Relaxed structures: Rb2MnHgF6

In Rb2MnHgF6, a fraction x of the Rb atoms was replaced by Cs. Every composition used one cell of 10 atoms with 2 of these sites, and the atoms and the lattice relaxed.

Rb2MnHgF6 (Fm-3m), spin-polarized, relaxed in PBEsol (Quantum ESPRESSO):
{"group": "Fm-3m", "cell": {"a": 9.16}, "sites": [["F", "24e", 0, 0, 0.1992], ["Hg", "4b", 0, 0, 0.5], ["Mn", "4a", 0, 0, 0], ["Rb", "8c", 0.25, 0.25, 0.25]]}

Cs2MnHgF6 (Fm-3m), spin-polarized, unstable to distortion according to a learned potential, relaxed in PBEsol (Quantum ESPRESSO):
{"group": "Fm-3m", "cell": {"a": 9.323}, "sites": [["Cs", "8c", 0.25, 0.25, 0.25], ["F", "24e", 0, 0, 0.1956], ["Hg", "4b", 0, 0, 0.5], ["Mn", "4a", 0, 0, 0]]}
